Relaxed structures: C22H18N4O6S2

A uniaxial stress strained C22H18N4O6S2 along [100]. Positive strain is tensile. The atoms and the rest of the lattice relaxed, so that the only stress is the imposed one.

C22H18N4O6S2 (P21/c), relaxed in HSE06+D3 (VASP):
{"group": "P2_1/c", "cell": {"a": 14.031, "b": 5.102, "c": 17.053, "beta": 122.56}, "sites": [["C", "4e", 0.0536, 0.5653, 0.5261], ["C", "4e", 0.1435, 0.5629, 0.8454], ["C", "4e", 0.1468, 0.5295, 0.519], ["C", "4e", 0.2139, 0.65, 0.1342], ["C", "4e", 0.2142, 0.2249, 0.2729], ["C", "4e", 0.2368, 0.6886, 0.5799], ["C", "4e", 0.2978, 0.025, 0.6987], ["C", "4e", 0.3046, 0.2111, 0.7591], ["C", "4e", 0.3317, 0.6282, 0.8784], ["C", "4e", 0.4119, 0.1477, 0.3112], ["C", "4e", 0.477, 0.2075, 0.5862], ["H", "4e", 0.0705, 0.059, 0.3016], ["H", "4e", 0.1223, 0.7326, 0.3258], ["H", "4e", 0.1485, 0.1057, 0.9709], ["H", "4e", 0.1705, 0.5408, 0.918], ["H", "4e", 0.318, 0.6926, 0.5867], ["H", "4e", 0.3757, 0.006, 0.6995], ["H", "4e", 0.4061, 0.0737, 0.5481], ["H", "4e", 0.4679, 0.1871, 0.1373], ["H", "4e", 0.4794, 0.1545, 0.039], ["N", "4e", 0.2334, 0.0176, 0.3321], ["N", "4e", 0.4182, 0.557, 0.8667], ["O", "4e", 0.1242, 0.1555, 0.7347], ["O", "4e", 0.341, 0.6893, 0.4284], ["O", "4e", 0.4943, 0.201, 0.3072], ["S", "4e", 0.0784, 0.704, 0.1076]]}

C22H18N4O6S2 (P21/c), relaxed in rVV10 (our DFT code):
{"group": "P2_1/c", "cell": {"a": 13.94, "b": 5.095, "c": 16.58, "beta": 120.73}, "sites": [["C", "4e", 0.0537, 0.5609, 0.5264], ["C", "4e", 0.1396, 0.5835, 0.8469], ["C", "4e", 0.1488, 0.513, 0.5203], ["C", "4e", 0.2136, 0.2178, 0.2744], ["C", "4e", 0.2163, 0.6579, 0.1361], ["C", "4e", 0.2391, 0.6691, 0.5814], ["C", "4e", 0.2997, 0.0164, 0.7001], ["C", "4e", 0.3051, 0.2104, 0.7606], ["C", "4e", 0.3304, 0.641, 0.8806], ["C", "4e", 0.4127, 0.1515, 0.3128], ["C", "4e", 0.4759, 0.2089, 0.5839], ["H", "4e", 0.0655, 0.0299, 0.2996], ["H", "4e", 0.1241, 0.7072, 0.3305], ["H", "4e", 0.1509, 0.1284, 0.972], ["H", "4e", 0.1617, 0.5527, 0.9199], ["H", "4e", 0.3206, 0.6654, 0.5875], ["H", "4e", 0.3781, 0.5088, 0.2007], ["H", "4e", 0.4067, 0.069, 0.5499], ["H", "4e", 0.4671, 0.1767, 0.1358], ["H", "4e", 0.4763, 0.1596, 0.0322], ["N", "4e", 0.2315, 0.0039, 0.3338], ["N", "4e", 0.4184, 0.5606, 0.8687], ["O", "4e", 0.1228, 0.1643, 0.7364], ["O", "4e", 0.339, 0.671, 0.4307], ["O", "4e", 0.4963, 0.2129, 0.3091], ["S", "4e", 0.0778, 0.6982, 0.1093]]}

C22H18N4O6S2 (P21/c), relaxed in r2SCAN+D3(BJ) (our DFT code):
{"group": "P2_1/c", "cell": {"a": 13.938, "b": 5.099, "c": 16.643, "beta": 121.52}, "sites": [["C", "4e", 0.0537, 0.5618, 0.5267], ["C", "4e", 0.1406, 0.5785, 0.8457], ["C", "4e", 0.1486, 0.5171, 0.521], ["C", "4e", 0.2132, 0.2186, 0.2735], ["C", "4e", 0.2154, 0.6564, 0.1365], ["C", "4e", 0.2387, 0.6737, 0.5824], ["C", "4e", 0.2989, 0.0188, 0.7005], ["C", "4e", 0.3046, 0.2115, 0.7603], ["C", "4e", 0.3303, 0.6374, 0.8796], ["C", "4e", 0.4118, 0.1483, 0.312], ["C", "4e", 0.4774, 0.2096, 0.5852], ["H", "4e", 0.0672, 0.039, 0.3002], ["H", "4e", 0.1229, 0.7154, 0.3271], ["H", "4e", 0.1507, 0.1222, 0.9729], ["H", "4e", 0.165, 0.5543, 0.919], ["H", "4e", 0.3204, 0.6725, 0.5895], ["H", "4e", 0.3769, 0.5043, 0.2012], ["H", "4e", 0.4075, 0.0728, 0.5503], ["H", "4e", 0.4696, 0.179, 0.1373], ["H", "4e", 0.4782, 0.1585, 0.0346], ["N", "4e", 0.2317, 0.0075, 0.3329], ["N", "4e", 0.4176, 0.5601, 0.8678], ["O", "4e", 0.1229, 0.1645, 0.7352], ["O", "4e", 0.339, 0.6776, 0.4294], ["O", "4e", 0.4944, 0.2046, 0.3077], ["S", "4e", 0.0776, 0.7008, 0.109]]}

C22H18N4O6S2 (P21/c), relaxed in r2SCAN+D3(BJ)-ATM (our DFT code):
{"group": "P2_1/c", "cell": {"a": 14.036, "b": 5.093, "c": 16.968, "beta": 122.47}, "sites": [["C", "4e", 0.0535, 0.5639, 0.5264], ["C", "4e", 0.1424, 0.5688, 0.8456], ["C", "4e", 0.1474, 0.5267, 0.5198], ["C", "4e", 0.2142, 0.2221, 0.2735], ["C", "4e", 0.2152, 0.6516, 0.136], ["C", "4e", 0.2375, 0.6846, 0.5811], ["C", "4e", 0.2988, 0.0241, 0.7], ["C", "4e", 0.305, 0.2134, 0.7601], ["C", "4e", 0.331, 0.6355, 0.8791], ["C", "4e", 0.412, 0.1437, 0.3117], ["C", "4e", 0.4773, 0.2147, 0.5856], ["H", "4e", 0.0698, 0.0546, 0.3019], ["H", "4e", 0.1213, 0.7265, 0.3255], ["H", "4e", 0.1486, 0.1087, 0.9712], ["H", "4e", 0.1697, 0.5481, 0.9187], ["H", "4e", 0.3186, 0.6882, 0.5878], ["H", "4e", 0.3764, 0.0053, 0.7006], ["H", "4e", 0.4065, 0.0802, 0.5481], ["H", "4e", 0.469, 0.1794, 0.1374], ["H", "4e", 0.4795, 0.1483, 0.0379], ["N", "4e", 0.2328, 0.0122, 0.3325], ["N", "4e", 0.4179, 0.5627, 0.8674], ["O", "4e", 0.1244, 0.1575, 0.7355], ["O", "4e", 0.3398, 0.6811, 0.4288], ["O", "4e", 0.4943, 0.1959, 0.3076], ["S", "4e", 0.0783, 0.7034, 0.1091]]}

C22H18N4O6S2 (P21/c), +0.5% uniaxial strain along [100], relaxed in HSE06+D3 (VASP):
{"group": "P2_1/c", "cell": {"a": 14.108, "b": 5.122, "c": 17.091, "beta": 123.29}, "sites": [["C", "4e", 0.0536, 0.5661, 0.5261], ["C", "4e", 0.1453, 0.5587, 0.8464], ["C", "4e", 0.1461, 0.5327, 0.5187], ["C", "4e", 0.214, 0.6474, 0.1344], ["C", "4e", 0.2153, 0.2255, 0.2736], ["C", "4e", 0.2361, 0.6927, 0.5798], ["C", "4e", 0.2979, 0.0288, 0.6989], ["C", "4e", 0.305, 0.2139, 0.7595], ["C", "4e", 0.3326, 0.6288, 0.8792], ["C", "4e", 0.412, 0.1421, 0.3112], ["C", "4e", 0.4775, 0.2148, 0.5864], ["H", "4e", 0.072, 0.0627, 0.3019], ["H", "4e", 0.1238, 0.7372, 0.3273], ["H", "4e", 0.1472, 0.1016, 0.9704], ["H", "4e", 0.1734, 0.5346, 0.9194], ["H", "4e", 0.317, 0.6982, 0.5866], ["H", "4e", 0.3752, 0.0124, 0.6994], ["H", "4e", 0.4053, 0.0842, 0.5475], ["H", "4e", 0.4701, 0.1809, 0.1383], ["H", "4e", 0.4796, 0.1473, 0.0394], ["N", "4e", 0.2346, 0.0189, 0.3329], ["N", "4e", 0.4185, 0.5613, 0.867], ["O", "4e", 0.1258, 0.1527, 0.7357], ["O", "4e", 0.3422, 0.6902, 0.4296], ["O", "4e", 0.4938, 0.1919, 0.3068], ["S", "4e", 0.079, 0.7043, 0.108]]}

C22H18N4O6S2 (P21/c), +0.5% uniaxial strain along [100], relaxed in rVV10 (our DFT code):
{"group": "P2_1/c", "cell": {"a": 14.009, "b": 5.067, "c": 16.68, "beta": 120.85}, "sites": [["C", "4e", 0.0536, 0.5612, 0.5262], ["C", "4e", 0.1401, 0.5884, 0.8454], ["C", "4e", 0.1481, 0.5126, 0.5201], ["C", "4e", 0.2134, 0.2144, 0.273], ["C", "4e", 0.2159, 0.6567, 0.1354], ["C", "4e", 0.2383, 0.6691, 0.5808], ["C", "4e", 0.2993, 0.0174, 0.6995], ["C", "4e", 0.3048, 0.2123, 0.7598], ["C", "4e", 0.3306, 0.6437, 0.8799], ["C", "4e", 0.4124, 0.1506, 0.3125], ["C", "4e", 0.4758, 0.2089, 0.5834], ["H", "4e", 0.0664, 0.0271, 0.2988], ["H", "4e", 0.124, 0.7016, 0.3281], ["H", "4e", 0.15, 0.1298, 0.972], ["H", "4e", 0.1626, 0.56, 0.9182], ["H", "4e", 0.3195, 0.6648, 0.5871], ["H", "4e", 0.3774, 0.5087, 0.2004], ["H", "4e", 0.4076, 0.067, 0.5484], ["H", "4e", 0.4655, 0.1791, 0.1348], ["H", "4e", 0.4769, 0.1563, 0.033], ["N", "4e", 0.2316, 0.0003, 0.3325], ["N", "4e", 0.4182, 0.5621, 0.8684], ["O", "4e", 0.1226, 0.1689, 0.7343], ["O", "4e", 0.3393, 0.668, 0.4301], ["O", "4e", 0.4958, 0.2128, 0.3092], ["S", "4e", 0.0779, 0.6963, 0.1086]]}

C22H18N4O6S2 (P21/c), +0.5% uniaxial strain along [100], relaxed in r2SCAN+D3(BJ) (our DFT code):
{"group": "P2_1/c", "cell": {"a": 14.033, "b": 5.114, "c": 16.775, "beta": 122.5}, "sites": [["C", "4e", 0.0537, 0.5632, 0.5266], ["C", "4e", 0.1429, 0.5708, 0.8467], ["C", "4e", 0.1476, 0.523, 0.5202], ["C", "4e", 0.2147, 0.2211, 0.2743], ["C", "4e", 0.2157, 0.6528, 0.1365], ["C", "4e", 0.2379, 0.6808, 0.5817], ["C", "4e", 0.2992, 0.0234, 0.7005], ["C", "4e", 0.3054, 0.2138, 0.7608], ["C", "4e", 0.3315, 0.6366, 0.8802], ["C", "4e", 0.4122, 0.1429, 0.3122], ["C", "4e", 0.4773, 0.2163, 0.5851], ["H", "4e", 0.0701, 0.0512, 0.3023], ["H", "4e", 0.1224, 0.7251, 0.3265], ["H", "4e", 0.1488, 0.1142, 0.9717], ["H", "4e", 0.17, 0.55, 0.9205], ["H", "4e", 0.3191, 0.6828, 0.5886], ["H", "4e", 0.3767, 0.0041, 0.701], ["H", "4e", 0.406, 0.0828, 0.5489], ["H", "4e", 0.4709, 0.1745, 0.1378], ["H", "4e", 0.4781, 0.1502, 0.0355], ["N", "4e", 0.2334, 0.011, 0.3336], ["N", "4e", 0.4182, 0.5637, 0.8683], ["O", "4e", 0.1249, 0.1591, 0.7361], ["O", "4e", 0.3404, 0.6797, 0.4301], ["O", "4e", 0.4943, 0.195, 0.3076], ["S", "4e", 0.0786, 0.702, 0.1094]]}

C22H18N4O6S2 (P21/c), +0.5% uniaxial strain along [100], relaxed in r2SCAN+D3(BJ)-ATM (our DFT code):
{"group": "P2_1/c", "cell": {"a": 14.117, "b": 5.109, "c": 17.03, "beta": 123.15}, "sites": [["C", "4e", 0.0535, 0.5646, 0.5264], ["C", "4e", 0.1442, 0.5643, 0.8465], ["C", "4e", 0.1466, 0.53, 0.5195], ["C", "4e", 0.2153, 0.6494, 0.1361], ["C", "4e", 0.2153, 0.2235, 0.2742], ["C", "4e", 0.2368, 0.6887, 0.581], ["C", "4e", 0.2989, 0.0271, 0.7003], ["C", "4e", 0.3054, 0.2152, 0.7606], ["C", "4e", 0.3319, 0.6353, 0.8798], ["C", "4e", 0.412, 0.1395, 0.3119], ["C", "4e", 0.4777, 0.22, 0.5856], ["H", "4e", 0.0714, 0.0588, 0.3023], ["H", "4e", 0.1228, 0.7314, 0.3268], ["H", "4e", 0.1473, 0.1043, 0.9707], ["H", "4e", 0.1724, 0.5419, 0.9198], ["H", "4e", 0.3175, 0.6941, 0.5876], ["H", "4e", 0.376, 0.0108, 0.7006], ["H", "4e", 0.4059, 0.0882, 0.5474], ["H", "4e", 0.4708, 0.1754, 0.1381], ["H", "4e", 0.4797, 0.1425, 0.0383], ["N", "4e", 0.2341, 0.0142, 0.3333], ["N", "4e", 0.4182, 0.5656, 0.8678], ["O", "4e", 0.1259, 0.1543, 0.7364], ["O", "4e", 0.3408, 0.6823, 0.4297], ["O", "4e", 0.4938, 0.1887, 0.3074], ["S", "4e", 0.079, 0.704, 0.1095]]}

C22H18N4O6S2 (P21/c), +1% uniaxial strain along [100], relaxed in HSE06+D3 (VASP):
{"group": "P2_1/c", "cell": {"a": 14.181, "b": 5.127, "c": 17.13, "beta": 123.72}, "sites": [["C", "4e", 0.0535, 0.5664, 0.526], ["C", "4e", 0.1454, 0.5337, 0.5185], ["C", "4e", 0.1468, 0.5571, 0.8466], ["C", "4e", 0.2141, 0.6464, 0.1344], ["C", "4e", 0.2163, 0.2258, 0.2739], ["C", "4e", 0.2355, 0.6941, 0.5796], ["C", "4e", 0.298, 0.0303, 0.6989], ["C", "4e", 0.3054, 0.2149, 0.7596], ["C", "4e", 0.3335, 0.6289, 0.8795], ["C", "4e", 0.4121, 0.1399, 0.3113], ["C", "4e", 0.4775, 0.2171, 0.5861], ["H", "4e", 0.0736, 0.0648, 0.3021], ["H", "4e", 0.125, 0.7392, 0.3275], ["H", "4e", 0.146, 0.1004, 0.9701], ["H", "4e", 0.1756, 0.5328, 0.9198], ["H", "4e", 0.316, 0.7, 0.5863], ["H", "4e", 0.3749, 0.0151, 0.6993], ["H", "4e", 0.405, 0.0873, 0.5475], ["H", "4e", 0.471, 0.1774, 0.1382], ["H", "4e", 0.4791, 0.1461, 0.0387], ["N", "4e", 0.2357, 0.0194, 0.3332], ["N", "4e", 0.4188, 0.5628, 0.8672], ["O", "4e", 0.127, 0.1516, 0.7359], ["O", "4e", 0.3432, 0.6906, 0.43], ["O", "4e", 0.4934, 0.1884, 0.3068], ["S", "4e", 0.0796, 0.7044, 0.1082]]}

C22H18N4O6S2 (P21/c), +1% uniaxial strain along [100], relaxed in rVV10 (our DFT code):
{"group": "P2_1/c", "cell": {"a": 14.079, "b": 5.095, "c": 16.681, "beta": 121.45}, "sites": [["C", "4e", 0.0536, 0.5614, 0.5262], ["C", "4e", 0.1421, 0.5822, 0.8464], ["C", "4e", 0.1474, 0.5145, 0.5197], ["C", "4e", 0.215, 0.2181, 0.2741], ["C", "4e", 0.2162, 0.6567, 0.1357], ["C", "4e", 0.2378, 0.671, 0.5807], ["C", "4e", 0.2998, 0.0178, 0.6999], ["C", "4e", 0.3058, 0.2113, 0.7605], ["C", "4e", 0.3318, 0.6412, 0.8806], ["C", "4e", 0.413, 0.1495, 0.3129], ["C", "4e", 0.4757, 0.2111, 0.5834], ["H", "4e", 0.0684, 0.0335, 0.2996], ["H", "4e", 0.1256, 0.7091, 0.3291], ["H", "4e", 0.1486, 0.1267, 0.9712], ["H", "4e", 0.1656, 0.5536, 0.9197], ["H", "4e", 0.3186, 0.6678, 0.5868], ["H", "4e", 0.3775, 0.5063, 0.2005], ["H", "4e", 0.4065, 0.0717, 0.5493], ["H", "4e", 0.4677, 0.1743, 0.1353], ["H", "4e", 0.4756, 0.1575, 0.0319], ["N", "4e", 0.2332, 0.0044, 0.3335], ["N", "4e", 0.419, 0.5621, 0.8688], ["O", "4e", 0.1246, 0.1634, 0.7358], ["O", "4e", 0.3407, 0.6711, 0.4308], ["O", "4e", 0.4958, 0.2092, 0.3092], ["S", "4e", 0.0788, 0.6981, 0.1093]]}

C22H18N4O6S2 (P21/c), +1% uniaxial strain along [100], relaxed in r2SCAN+D3(BJ) (our DFT code):
{"group": "P2_1/c", "cell": {"a": 14.104, "b": 5.116, "c": 16.828, "beta": 122.89}, "sites": [["C", "4e", 0.0536, 0.5634, 0.5265], ["C", "4e", 0.1444, 0.5697, 0.8466], ["C", "4e", 0.1469, 0.5243, 0.5198], ["C", "4e", 0.2157, 0.222, 0.2745], ["C", "4e", 0.2158, 0.6526, 0.1366], ["C", "4e", 0.2373, 0.682, 0.5815], ["C", "4e", 0.2995, 0.0237, 0.7007], ["C", "4e", 0.306, 0.2138, 0.761], ["C", "4e", 0.3325, 0.6363, 0.8804], ["C", "4e", 0.4126, 0.1421, 0.3124], ["C", "4e", 0.4769, 0.2173, 0.5847], ["H", "4e", 0.0716, 0.0523, 0.3019], ["H", "4e", 0.1239, 0.7263, 0.3265], ["H", "4e", 0.1475, 0.1122, 0.9711], ["H", "4e", 0.1718, 0.5484, 0.9204], ["H", "4e", 0.3181, 0.6845, 0.5882], ["H", "4e", 0.3766, 0.0052, 0.7011], ["H", "4e", 0.4056, 0.0841, 0.5486], ["H", "4e", 0.4712, 0.1729, 0.1374], ["H", "4e", 0.4773, 0.15, 0.0349], ["N", "4e", 0.2345, 0.0118, 0.3337], ["N", "4e", 0.4188, 0.5641, 0.8686], ["O", "4e", 0.1262, 0.1575, 0.7364], ["O", "4e", 0.3415, 0.6803, 0.4304], ["O", "4e", 0.4942, 0.1931, 0.3078], ["S", "4e", 0.0793, 0.7028, 0.1097]]}

C22H18N4O6S2 (P21/c), +1% uniaxial strain along [100], relaxed in r2SCAN+D3(BJ)-ATM (our DFT code):
{"group": "P2_1/c", "cell": {"a": 14.19, "b": 5.114, "c": 17.095, "beta": 123.57}, "sites": [["C", "4e", 0.0534, 0.565, 0.5262], ["C", "4e", 0.1457, 0.5316, 0.5189], ["C", "4e", 0.1459, 0.5617, 0.8465], ["C", "4e", 0.2152, 0.6482, 0.1358], ["C", "4e", 0.2163, 0.2244, 0.2741], ["C", "4e", 0.236, 0.6908, 0.5803], ["C", "4e", 0.2989, 0.0283, 0.7], ["C", "4e", 0.3059, 0.2155, 0.7605], ["C", "4e", 0.3329, 0.6344, 0.8799], ["C", "4e", 0.4123, 0.1385, 0.3119], ["C", "4e", 0.4774, 0.2211, 0.5855], ["H", "4e", 0.0733, 0.0621, 0.3024], ["H", "4e", 0.124, 0.7344, 0.3267], ["H", "4e", 0.1459, 0.1021, 0.97], ["H", "4e", 0.1749, 0.5395, 0.9199], ["H", "4e", 0.3163, 0.6969, 0.5868], ["H", "4e", 0.3756, 0.013, 0.7003], ["H", "4e", 0.4054, 0.0898, 0.5471], ["H", "4e", 0.4711, 0.1746, 0.138], ["H", "4e", 0.4792, 0.1415, 0.0383], ["N", "4e", 0.2353, 0.0157, 0.3333], ["N", "4e", 0.4187, 0.5661, 0.8679], ["O", "4e", 0.1271, 0.1529, 0.7362], ["O", "4e", 0.3421, 0.6839, 0.4299], ["O", "4e", 0.4937, 0.1865, 0.3073], ["S", "4e", 0.0796, 0.7043, 0.1095]]}

C22H18N4O6S2 (P21/c), +1.5% uniaxial strain along [100], relaxed in HSE06+D3 (VASP):
{"group": "P2_1/c", "cell": {"a": 14.252, "b": 5.137, "c": 17.126, "beta": 124.02}, "sites": [["C", "4e", 0.0534, 0.5663, 0.5261], ["C", "4e", 0.1448, 0.533, 0.5185], ["C", "4e", 0.1483, 0.5579, 0.8467], ["C", "4e", 0.214, 0.6466, 0.1344], ["C", "4e", 0.2171, 0.2255, 0.274], ["C", "4e", 0.235, 0.6934, 0.5797], ["C", "4e", 0.298, 0.0303, 0.6989], ["C", "4e", 0.3057, 0.2152, 0.7597], ["C", "4e", 0.3344, 0.629, 0.8799], ["C", "4e", 0.4121, 0.1394, 0.3113], ["C", "4e", 0.4774, 0.2178, 0.586], ["H", "4e", 0.075, 0.0635, 0.3019], ["H", "4e", 0.1267, 0.7386, 0.3275], ["H", "4e", 0.1451, 0.1018, 0.9701], ["H", "4e", 0.1773, 0.5338, 0.9202], ["H", "4e", 0.3151, 0.6989, 0.5864], ["H", "4e", 0.3744, 0.0151, 0.6993], ["H", "4e", 0.4049, 0.0883, 0.5477], ["H", "4e", 0.472, 0.176, 0.1384], ["H", "4e", 0.4784, 0.1467, 0.0381], ["N", "4e", 0.2368, 0.019, 0.3334], ["N", "4e", 0.4192, 0.5631, 0.8674], ["O", "4e", 0.128, 0.1521, 0.736], ["O", "4e", 0.3445, 0.6907, 0.4305], ["O", "4e", 0.4929, 0.1872, 0.3065], ["S", "4e", 0.08, 0.704, 0.1082]]}

C22H18N4O6S2 (P21/c), +1.5% uniaxial strain along [100], relaxed in rVV10 (our DFT code):
{"group": "P2_1/c", "cell": {"a": 14.149, "b": 5.099, "c": 16.725, "beta": 121.84}, "sites": [["C", "4e", 0.0535, 0.5616, 0.5262], ["C", "4e", 0.1437, 0.5803, 0.8466], ["C", "4e", 0.1466, 0.5157, 0.5193], ["C", "4e", 0.2159, 0.2189, 0.2742], ["C", "4e", 0.2163, 0.6561, 0.1356], ["C", "4e", 0.2371, 0.6724, 0.5803], ["C", "4e", 0.2999, 0.0186, 0.6999], ["C", "4e", 0.3062, 0.2117, 0.7605], ["C", "4e", 0.3326, 0.6409, 0.8807], ["C", "4e", 0.4131, 0.1483, 0.3129], ["C", "4e", 0.4756, 0.2127, 0.5834], ["H", "4e", 0.0701, 0.0362, 0.2999], ["H", "4e", 0.1266, 0.7113, 0.329], ["H", "4e", 0.1473, 0.1251, 0.9707], ["H", "4e", 0.1679, 0.5522, 0.92], ["H", "4e", 0.3176, 0.6696, 0.5863], ["H", "4e", 0.3772, 0.5046, 0.2004], ["H", "4e", 0.4063, 0.074, 0.549], ["H", "4e", 0.4683, 0.173, 0.1354], ["H", "4e", 0.4753, 0.1558, 0.0319], ["N", "4e", 0.2343, 0.0054, 0.3337], ["N", "4e", 0.4193, 0.5628, 0.8689], ["O", "4e", 0.1258, 0.1619, 0.736], ["O", "4e", 0.3417, 0.6718, 0.431], ["O", "4e", 0.4956, 0.2068, 0.3091], ["S", "4e", 0.0794, 0.6984, 0.1095]]}

C22H18N4O6S2 (P21/c), +1.5% uniaxial strain along [100], relaxed in r2SCAN+D3(BJ) (our DFT code):
{"group": "P2_1/c", "cell": {"a": 14.176, "b": 5.121, "c": 16.874, "beta": 123.29}, "sites": [["C", "4e", 0.0536, 0.5636, 0.5264], ["C", "4e", 0.1461, 0.5253, 0.5195], ["C", "4e", 0.1461, 0.568, 0.8468], ["C", "4e", 0.2158, 0.652, 0.1365], ["C", "4e", 0.2168, 0.2227, 0.2747], ["C", "4e", 0.2367, 0.6832, 0.5812], ["C", "4e", 0.2996, 0.0245, 0.7007], ["C", "4e", 0.3065, 0.2141, 0.7611], ["C", "4e", 0.3335, 0.636, 0.8806], ["C", "4e", 0.4128, 0.141, 0.3125], ["C", "4e", 0.4767, 0.2187, 0.5846], ["H", "4e", 0.0733, 0.0539, 0.302], ["H", "4e", 0.1255, 0.728, 0.3268], ["H", "4e", 0.1463, 0.111, 0.9706], ["H", "4e", 0.1741, 0.5463, 0.9208], ["H", "4e", 0.317, 0.6861, 0.5879], ["H", "4e", 0.3763, 0.0067, 0.701], ["H", "4e", 0.4052, 0.0862, 0.5483], ["H", "4e", 0.4717, 0.1717, 0.1375], ["H", "4e", 0.4769, 0.1486, 0.0348], ["N", "4e", 0.2358, 0.0126, 0.3339], ["N", "4e", 0.4193, 0.5647, 0.8687], ["O", "4e", 0.1275, 0.1562, 0.7367], ["O", "4e", 0.3427, 0.681, 0.4307], ["O", "4e", 0.494, 0.191, 0.3077], ["S", "4e", 0.0799, 0.7031, 0.1099]]}

C22H18N4O6S2 (P21/c), +1.5% uniaxial strain along [100], relaxed in r2SCAN+D3(BJ)-ATM (our DFT code):
{"group": "P2_1/c", "cell": {"a": 14.262, "b": 5.113, "c": 17.144, "beta": 123.89}, "sites": [["C", "4e", 0.0533, 0.5651, 0.5262], ["C", "4e", 0.1449, 0.5323, 0.5185], ["C", "4e", 0.1476, 0.5611, 0.8466], ["C", "4e", 0.2152, 0.6478, 0.1356], ["C", "4e", 0.2173, 0.2247, 0.2741], ["C", "4e", 0.2352, 0.6916, 0.5799], ["C", "4e", 0.299, 0.0288, 0.6998], ["C", "4e", 0.3064, 0.2158, 0.7604], ["C", "4e", 0.334, 0.6345, 0.8799], ["C", "4e", 0.4127, 0.138, 0.3119], ["C", "4e", 0.477, 0.2217, 0.5853], ["H", "4e", 0.075, 0.0623, 0.3021], ["H", "4e", 0.126, 0.7347, 0.3271], ["H", "4e", 0.1445, 0.1013, 0.9694], ["H", "4e", 0.1769, 0.5376, 0.9199], ["H", "4e", 0.315, 0.6979, 0.5861], ["H", "4e", 0.3753, 0.0139, 0.7], ["H", "4e", 0.4051, 0.0905, 0.5467], ["H", "4e", 0.471, 0.174, 0.1378], ["H", "4e", 0.4786, 0.1407, 0.0382], ["N", "4e", 0.2365, 0.0159, 0.3333], ["N", "4e", 0.4192, 0.5665, 0.8679], ["O", "4e", 0.1284, 0.1522, 0.7362], ["O", "4e", 0.3433, 0.6838, 0.4299], ["O", "4e", 0.4936, 0.1855, 0.3074], ["S", "4e", 0.0803, 0.7044, 0.1096]]}

C22H18N4O6S2 (P21/c), +1.5% uniaxial strain along [100], other dimensions held, relaxed in HSE06+D3 (VASP):
{"group": "P2_1/c", "cell": {"a": 14.246, "b": 5.1, "c": 17.147, "beta": 123.02}, "sites": [["C", "4e", 0.0532, 0.5653, 0.5258], ["C", "4e", 0.1444, 0.5298, 0.5178], ["C", "4e", 0.1476, 0.5591, 0.8461], ["C", "4e", 0.2132, 0.6507, 0.1336], ["C", "4e", 0.2161, 0.2272, 0.273], ["C", "4e", 0.2341, 0.6883, 0.5786], ["C", "4e", 0.297, 0.0241, 0.698], ["C", "4e", 0.3048, 0.2098, 0.7587], ["C", "4e", 0.3329, 0.6263, 0.8783], ["C", "4e", 0.4111, 0.1481, 0.3105], ["C", "4e", 0.4788, 0.208, 0.5871], ["H", "4e", 0.0755, 0.0651, 0.3033], ["H", "4e", 0.1253, 0.737, 0.3258], ["H", "4e", 0.1448, 0.105, 0.9694], ["H", "4e", 0.176, 0.5391, 0.919], ["H", "4e", 0.3139, 0.692, 0.5848], ["H", "4e", 0.3734, 0.0056, 0.6983], ["H", "4e", 0.4083, 0.0748, 0.5484], ["H", "4e", 0.4703, 0.1884, 0.1385], ["H", "4e", 0.481, 0.1526, 0.0405], ["N", "4e", 0.2356, 0.0202, 0.3323], ["N", "4e", 0.4177, 0.5565, 0.8661], ["O", "4e", 0.1271, 0.1525, 0.7351], ["O", "4e", 0.3426, 0.6916, 0.4285], ["O", "4e", 0.492, 0.2002, 0.3062], ["S", "4e", 0.0797, 0.7048, 0.1079]]}

C22H18N4O6S2 (P21/c), +1.5% uniaxial strain along [100], other dimensions held, relaxed in rVV10 (our DFT code):
{"group": "P2_1/c", "cell": {"a": 14.149, "b": 5.095, "c": 16.648, "beta": 121.11}, "sites": [["C", "4e", 0.0533, 0.5607, 0.5261], ["C", "4e", 0.1432, 0.5834, 0.8464], ["C", "4e", 0.1465, 0.5115, 0.5194], ["C", "4e", 0.2151, 0.2183, 0.2735], ["C", "4e", 0.2155, 0.6591, 0.1352], ["C", "4e", 0.2366, 0.6668, 0.5802], ["C", "4e", 0.2989, 0.0145, 0.6992], ["C", "4e", 0.3053, 0.209, 0.7597], ["C", "4e", 0.3317, 0.6397, 0.8799], ["C", "4e", 0.412, 0.1533, 0.312], ["C", "4e", 0.4772, 0.207, 0.5846], ["H", "4e", 0.0701, 0.0326, 0.3002], ["H", "4e", 0.1268, 0.7081, 0.3286], ["H", "4e", 0.1476, 0.1308, 0.9711], ["H", "4e", 0.1667, 0.5564, 0.9197], ["H", "4e", 0.3169, 0.6614, 0.586], ["H", "4e", 0.3761, 0.5118, 0.1997], ["H", "4e", 0.4089, 0.0669, 0.55], ["H", "4e", 0.4685, 0.1804, 0.1366], ["H", "4e", 0.4775, 0.1598, 0.0335], ["N", "4e", 0.2335, 0.0045, 0.333], ["N", "4e", 0.4181, 0.5591, 0.8679], ["O", "4e", 0.1252, 0.1648, 0.7353], ["O", "4e", 0.3407, 0.6726, 0.4302], ["O", "4e", 0.4944, 0.2145, 0.3083], ["S", "4e", 0.0789, 0.6974, 0.109]]}

C22H18N4O6S2 (P21/c), +1.5% uniaxial strain along [100], other dimensions held, relaxed in r2SCAN+D3(BJ) (our DFT code):
{"group": "P2_1/c", "cell": {"a": 14.171, "b": 5.1, "c": 16.799, "beta": 122.28}, "sites": [["C", "4e", 0.0533, 0.5623, 0.5263], ["C", "4e", 0.1456, 0.5732, 0.8462], ["C", "4e", 0.1459, 0.5194, 0.5195], ["C", "4e", 0.2149, 0.6562, 0.1358], ["C", "4e", 0.2157, 0.2216, 0.2735], ["C", "4e", 0.236, 0.6756, 0.5808], ["C", "4e", 0.2985, 0.0187, 0.6997], ["C", "4e", 0.3053, 0.2105, 0.7599], ["C", "4e", 0.3323, 0.6352, 0.8793], ["C", "4e", 0.4116, 0.148, 0.3113], ["C", "4e", 0.4783, 0.2108, 0.586], ["H", "4e", 0.0733, 0.0487, 0.3023], ["H", "4e", 0.1257, 0.7221, 0.3261], ["H", "4e", 0.1465, 0.1187, 0.9709], ["H", "4e", 0.1724, 0.553, 0.9199], ["H", "4e", 0.3162, 0.675, 0.5872], ["H", "4e", 0.3751, 0.5034, 0.2], ["H", "4e", 0.4085, 0.0753, 0.55], ["H", "4e", 0.4712, 0.1806, 0.1385], ["H", "4e", 0.4791, 0.1547, 0.0366], ["N", "4e", 0.2347, 0.0108, 0.3328], ["N", "4e", 0.4179, 0.5599, 0.8673], ["O", "4e", 0.1265, 0.1602, 0.7355], ["O", "4e", 0.3415, 0.6803, 0.4293], ["O", "4e", 0.4927, 0.2023, 0.3068], ["S", "4e", 0.0793, 0.7019, 0.1092]]}
